Relaxed structures: C4H12F4O2Se2Sn2

A uniaxial stress strained C4H12F4O2Se2Sn2 along [100]. Positive strain is tensile. The atoms and the rest of the lattice relaxed, so that the only stress is the imposed one.

C4H12F4O2Se2Sn2 (P-1), -2.4% uniaxial strain along [100], relaxed in rVV10:
{"group": "P-1", "cell": {"a": 5.644, "b": 7.561, "c": 7.896, "alpha": 75.53, "beta": 73.47, "gamma": 75.7}, "sites": [["C", "2i", 0.2418, 0.5581, 0.7912], ["C", "2i", 0.3395, 0.2642, 0.4419], ["F", "2i", 0.0736, 0.1609, 0.9091], ["F", "2i", 0.4592, 0.8325, 0.9638], ["H", "2i", 0.1356, 0.2794, 0.4957], ["H", "2i", 0.1461, 0.662, 0.8754], ["H", "2i", 0.1979, 0.4202, 0.8564], ["H", "2i", 0.2104, 0.6006, 0.6549], ["H", "2i", 0.4205, 0.1356, 0.3894], ["H", "2i", 0.4347, 0.2785, 0.5394], ["O", "2i", 0.2777, 0.6598, 0.3414], ["Se", "2i", 0.3946, 0.4687, 0.2333], ["Sn", "2i", 0.1871, 0.9522, 0.1691]]}

C4H12F4O2Se2Sn2 (P-1), -2.4% uniaxial strain along [100], relaxed in r2SCAN+D3(BJ):
{"group": "P-1", "cell": {"a": 5.552, "b": 7.603, "c": 7.882, "alpha": 74.73, "beta": 74.55, "gamma": 75.1}, "sites": [["C", "2i", 0.2489, 0.552, 0.7933], ["C", "2i", 0.3488, 0.2658, 0.4346], ["F", "2i", 0.0748, 0.1541, 0.9106], ["F", "2i", 0.451, 0.8309, 0.9751], ["H", "2i", 0.1452, 0.2732, 0.4867], ["H", "2i", 0.1509, 0.661, 0.8678], ["H", "2i", 0.207, 0.4171, 0.8672], ["H", "2i", 0.2142, 0.5859, 0.6578], ["H", "2i", 0.4388, 0.1401, 0.3825], ["H", "2i", 0.4418, 0.2816, 0.5334], ["O", "2i", 0.2701, 0.6553, 0.3367], ["Se", "2i", 0.389, 0.4712, 0.2309], ["Sn", "2i", 0.1855, 0.9464, 0.1705]]}

C4H12F4O2Se2Sn2 (P-1), -2.4% uniaxial strain along [100], relaxed in r2SCAN+D3(BJ)-ATM:
{"group": "P-1", "cell": {"a": 5.571, "b": 7.617, "c": 7.901, "alpha": 74.76, "beta": 74.61, "gamma": 75.07}, "sites": [["C", "2i", 0.2497, 0.5513, 0.7931], ["C", "2i", 0.3495, 0.2666, 0.4335], ["F", "2i", 0.0738, 0.1541, 0.9111], ["F", "2i", 0.4504, 0.8309, 0.9753], ["H", "2i", 0.1466, 0.2743, 0.4856], ["H", "2i", 0.1518, 0.6603, 0.8673], ["H", "2i", 0.2079, 0.4167, 0.8668], ["H", "2i", 0.2152, 0.5849, 0.6579], ["H", "2i", 0.4387, 0.1411, 0.3812], ["H", "2i", 0.4427, 0.2818, 0.532], ["O", "2i", 0.2703, 0.6556, 0.3361], ["Se", "2i", 0.3895, 0.4719, 0.2305], ["Sn", "2i", 0.1856, 0.9462, 0.17]]}

C4H12F4O2Se2Sn2 (P-1), -1.2% uniaxial strain along [100], relaxed in rVV10:
{"group": "P-1", "cell": {"a": 5.714, "b": 7.537, "c": 7.882, "alpha": 75.35, "beta": 73.12, "gamma": 75.54}, "sites": [["C", "2i", 0.2459, 0.5579, 0.7914], ["C", "2i", 0.3381, 0.2643, 0.4436], ["F", "2i", 0.0705, 0.1621, 0.9077], ["F", "2i", 0.458, 0.8339, 0.9628], ["H", "2i", 0.136, 0.2802, 0.4975], ["H", "2i", 0.1511, 0.6614, 0.8769], ["H", "2i", 0.2022, 0.4194, 0.8562], ["H", "2i", 0.2146, 0.602, 0.6549], ["H", "2i", 0.4181, 0.1352, 0.391], ["H", "2i", 0.4317, 0.278, 0.5415], ["O", "2i", 0.278, 0.6615, 0.3422], ["Se", "2i", 0.3943, 0.4696, 0.2339], ["Sn", "2i", 0.186, 0.9541, 0.1683]]}

C4H12F4O2Se2Sn2 (P-1), -1.2% uniaxial strain along [100], relaxed in r2SCAN+D3(BJ):
{"group": "P-1", "cell": {"a": 5.621, "b": 7.583, "c": 7.866, "alpha": 74.59, "beta": 74.22, "gamma": 74.93}, "sites": [["C", "2i", 0.2526, 0.5521, 0.7934], ["C", "2i", 0.3473, 0.266, 0.4363], ["F", "2i", 0.0718, 0.1552, 0.9093], ["F", "2i", 0.4495, 0.8323, 0.9742], ["H", "2i", 0.1455, 0.275, 0.489], ["H", "2i", 0.1556, 0.6607, 0.8693], ["H", "2i", 0.2109, 0.4166, 0.8668], ["H", "2i", 0.218, 0.5876, 0.6576], ["H", "2i", 0.4349, 0.1397, 0.3839], ["H", "2i", 0.4398, 0.2808, 0.535], ["O", "2i", 0.2708, 0.6568, 0.3375], ["Se", "2i", 0.3891, 0.4719, 0.2315], ["Sn", "2i", 0.1842, 0.948, 0.17]]}

C4H12F4O2Se2Sn2 (P-1), -1.2% uniaxial strain along [100], relaxed in r2SCAN+D3(BJ)-ATM:
{"group": "P-1", "cell": {"a": 5.64, "b": 7.596, "c": 7.887, "alpha": 74.54, "beta": 74.3, "gamma": 75.01}, "sites": [["C", "2i", 0.2543, 0.5523, 0.7928], ["C", "2i", 0.345, 0.2676, 0.4363], ["F", "2i", 0.0705, 0.1555, 0.9097], ["F", "2i", 0.4487, 0.8329, 0.974], ["H", "2i", 0.1438, 0.2785, 0.4894], ["H", "2i", 0.1583, 0.6612, 0.8678], ["H", "2i", 0.2117, 0.4173, 0.8667], ["H", "2i", 0.22, 0.5873, 0.6573], ["H", "2i", 0.429, 0.1409, 0.3847], ["H", "2i", 0.4392, 0.2811, 0.5343], ["O", "2i", 0.2717, 0.6574, 0.3365], ["Se", "2i", 0.3887, 0.4725, 0.2315], ["Sn", "2i", 0.1847, 0.948, 0.1691]]}

C4H12F4O2Se2Sn2 (P-1), +1.2% uniaxial strain along [100], relaxed in rVV10:
{"group": "P-1", "cell": {"a": 5.852, "b": 7.484, "c": 7.86, "alpha": 75.0, "beta": 72.41, "gamma": 75.2}, "sites": [["C", "2i", 0.2536, 0.5574, 0.7917], ["C", "2i", 0.336, 0.2643, 0.4468], ["F", "2i", 0.0646, 0.1644, 0.9045], ["F", "2i", 0.4551, 0.8367, 0.9604], ["H", "2i", 0.1376, 0.2814, 0.5012], ["H", "2i", 0.1599, 0.66, 0.8796], ["H", "2i", 0.2106, 0.4174, 0.8558], ["H", "2i", 0.2228, 0.6042, 0.6549], ["H", "2i", 0.414, 0.1341, 0.3938], ["H", "2i", 0.4268, 0.2765, 0.5452], ["O", "2i", 0.2783, 0.6651, 0.3434], ["Se", "2i", 0.394, 0.471, 0.2351], ["Sn", "2i", 0.1838, 0.9578, 0.1667]]}

C4H12F4O2Se2Sn2 (P-1), +1.2% uniaxial strain along [100], relaxed in r2SCAN+D3(BJ):
{"group": "P-1", "cell": {"a": 5.757, "b": 7.537, "c": 7.837, "alpha": 74.32, "beta": 73.58, "gamma": 74.65}, "sites": [["C", "2i", 0.2601, 0.5523, 0.7934], ["C", "2i", 0.3443, 0.2662, 0.4395], ["F", "2i", 0.0661, 0.1576, 0.9064], ["F", "2i", 0.4456, 0.8351, 0.9718], ["H", "2i", 0.146, 0.2776, 0.4931], ["H", "2i", 0.1649, 0.6603, 0.8717], ["H", "2i", 0.2187, 0.4154, 0.8663], ["H", "2i", 0.2261, 0.5903, 0.6571], ["H", "2i", 0.428, 0.1386, 0.3869], ["H", "2i", 0.4351, 0.2791, 0.5385], ["O", "2i", 0.2719, 0.6599, 0.3387], ["Se", "2i", 0.389, 0.473, 0.2326], ["Sn", "2i", 0.1818, 0.9511, 0.1689]]}

C4H12F4O2Se2Sn2 (P-1), +1.2% uniaxial strain along [100], relaxed in r2SCAN+D3(BJ)-ATM:
{"group": "P-1", "cell": {"a": 5.776, "b": 7.553, "c": 7.858, "alpha": 74.31, "beta": 73.58, "gamma": 74.58}, "sites": [["C", "2i", 0.261, 0.5515, 0.7935], ["C", "2i", 0.345, 0.2671, 0.4387], ["F", "2i", 0.0652, 0.1575, 0.9067], ["F", "2i", 0.4448, 0.835, 0.972], ["H", "2i", 0.1475, 0.2783, 0.4922], ["H", "2i", 0.166, 0.6595, 0.8713], ["H", "2i", 0.22, 0.415, 0.8664], ["H", "2i", 0.2271, 0.5893, 0.6576], ["H", "2i", 0.4287, 0.1398, 0.386], ["H", "2i", 0.4357, 0.2797, 0.5375], ["O", "2i", 0.2718, 0.6602, 0.3382], ["Se", "2i", 0.3891, 0.4736, 0.2324], ["Sn", "2i", 0.1818, 0.9508, 0.1683]]}

C4H12F4O2Se2Sn2 (P-1), +2.4% uniaxial strain along [100], relaxed in rVV10:
{"group": "P-1", "cell": {"a": 5.922, "b": 7.457, "c": 7.85, "alpha": 74.81, "beta": 72.08, "gamma": 75.07}, "sites": [["C", "2i", 0.2574, 0.557, 0.7919], ["C", "2i", 0.3352, 0.264, 0.4485], ["F", "2i", 0.0617, 0.1657, 0.903], ["F", "2i", 0.4534, 0.8382, 0.9589], ["H", "2i", 0.1386, 0.2818, 0.5035], ["H", "2i", 0.1644, 0.6597, 0.8804], ["H", "2i", 0.2146, 0.4164, 0.8562], ["H", "2i", 0.227, 0.6046, 0.6549], ["H", "2i", 0.4119, 0.1332, 0.3954], ["H", "2i", 0.4251, 0.2755, 0.5469], ["O", "2i", 0.2783, 0.6667, 0.3439], ["Se", "2i", 0.3938, 0.4715, 0.2357], ["Sn", "2i", 0.1829, 0.9595, 0.1657]]}

C4H12F4O2Se2Sn2 (P-1), +2.4% uniaxial strain along [100], relaxed in r2SCAN+D3(BJ):
{"group": "P-1", "cell": {"a": 5.825, "b": 7.511, "c": 7.827, "alpha": 74.17, "beta": 73.24, "gamma": 74.5}, "sites": [["C", "2i", 0.2637, 0.5523, 0.7935], ["C", "2i", 0.343, 0.2662, 0.441], ["F", "2i", 0.0633, 0.1588, 0.9048], ["F", "2i", 0.4434, 0.8365, 0.9704], ["H", "2i", 0.1465, 0.2785, 0.4949], ["H", "2i", 0.1692, 0.6601, 0.8729], ["H", "2i", 0.2225, 0.4147, 0.8662], ["H", "2i", 0.23, 0.5915, 0.6571], ["H", "2i", 0.4253, 0.138, 0.3883], ["H", "2i", 0.4327, 0.2783, 0.5402], ["O", "2i", 0.2724, 0.6614, 0.3392], ["Se", "2i", 0.389, 0.4735, 0.2331], ["Sn", "2i", 0.1807, 0.9527, 0.1681]]}

C4H12F4O2Se2Sn2 (P-1), +2.4% uniaxial strain along [100], relaxed in r2SCAN+D3(BJ)-ATM:
{"group": "P-1", "cell": {"a": 5.845, "b": 7.527, "c": 7.851, "alpha": 74.05, "beta": 73.34, "gamma": 74.58}, "sites": [["C", "2i", 0.2655, 0.5525, 0.7928], ["C", "2i", 0.3414, 0.2671, 0.441], ["F", "2i", 0.0622, 0.1591, 0.9051], ["F", "2i", 0.4422, 0.837, 0.9702], ["H", "2i", 0.1457, 0.2804, 0.4949], ["H", "2i", 0.1719, 0.6608, 0.8706], ["H", "2i", 0.2235, 0.4155, 0.8664], ["H", "2i", 0.2324, 0.5907, 0.6566], ["H", "2i", 0.4215, 0.1388, 0.3891], ["H", "2i", 0.4319, 0.2785, 0.5396], ["O", "2i", 0.273, 0.6614, 0.3382], ["Se", "2i", 0.3885, 0.4738, 0.2331], ["Sn", "2i", 0.1812, 0.9522, 0.1671]]}

C4H12F4O2Se2Sn2 (P-1), +2.4% uniaxial strain along [100], other dimensions held, relaxed in rVV10:
{"group": "P-1", "cell": {"a": 5.922, "b": 7.522, "c": 7.887, "alpha": 74.96, "beta": 72.41, "gamma": 75.09}, "sites": [["C", "2i", 0.2573, 0.5573, 0.7907], ["C", "2i", 0.3352, 0.2664, 0.4463], ["F", "2i", 0.0607, 0.1652, 0.9055], ["F", "2i", 0.4537, 0.8375, 0.9592], ["H", "2i", 0.1389, 0.2848, 0.5007], ["H", "2i", 0.1645, 0.6608, 0.877], ["H", "2i", 0.214, 0.4185, 0.856], ["H", "2i", 0.2277, 0.6026, 0.6541], ["H", "2i", 0.4108, 0.1365, 0.3937], ["H", "2i", 0.4256, 0.2775, 0.5444], ["O", "2i", 0.279, 0.6656, 0.342], ["Se", "2i", 0.3942, 0.4718, 0.2349], ["Sn", "2i", 0.1846, 0.9565, 0.1648]]}

C4H12F4O2Se2Sn2 (P-1), +2.4% uniaxial strain along [100], other dimensions held, relaxed in r2SCAN+D3(BJ):
{"group": "P-1", "cell": {"a": 5.825, "b": 7.572, "c": 7.864, "alpha": 74.35, "beta": 73.52, "gamma": 74.45}, "sites": [["C", "2i", 0.2636, 0.5516, 0.7931], ["C", "2i", 0.3439, 0.2687, 0.4386], ["F", "2i", 0.0631, 0.1578, 0.9066], ["F", "2i", 0.4434, 0.8352, 0.9713], ["H", "2i", 0.1477, 0.2811, 0.492], ["H", "2i", 0.169, 0.6597, 0.8708], ["H", "2i", 0.2225, 0.4156, 0.866], ["H", "2i", 0.2302, 0.5892, 0.6572], ["H", "2i", 0.4259, 0.1413, 0.3861], ["H", "2i", 0.4342, 0.2805, 0.5374], ["O", "2i", 0.2723, 0.6609, 0.3377], ["Se", "2i", 0.3893, 0.4742, 0.2323], ["Sn", "2i", 0.1817, 0.9504, 0.1676]]}

C4H12F4O2Se2Sn2 (P-1), +2.4% uniaxial strain along [100], other dimensions held, relaxed in r2SCAN+D3(BJ)-ATM:
{"group": "P-1", "cell": {"a": 5.845, "b": 7.586, "c": 7.886, "alpha": 74.24, "beta": 73.56, "gamma": 74.49}, "sites": [["C", "2i", 0.2651, 0.5516, 0.7927], ["C", "2i", 0.3428, 0.2696, 0.4384], ["F", "2i", 0.0621, 0.158, 0.9069], ["F", "2i", 0.4425, 0.8356, 0.9711], ["H", "2i", 0.1473, 0.2828, 0.4918], ["H", "2i", 0.1713, 0.6599, 0.8694], ["H", "2i", 0.2235, 0.4161, 0.8661], ["H", "2i", 0.232, 0.5887, 0.6571], ["H", "2i", 0.4231, 0.1423, 0.3865], ["H", "2i", 0.4335, 0.2808, 0.5368], ["O", "2i", 0.2729, 0.661, 0.3369], ["Se", "2i", 0.389, 0.4746, 0.2323], ["Sn", "2i", 0.182, 0.95, 0.1667]]}
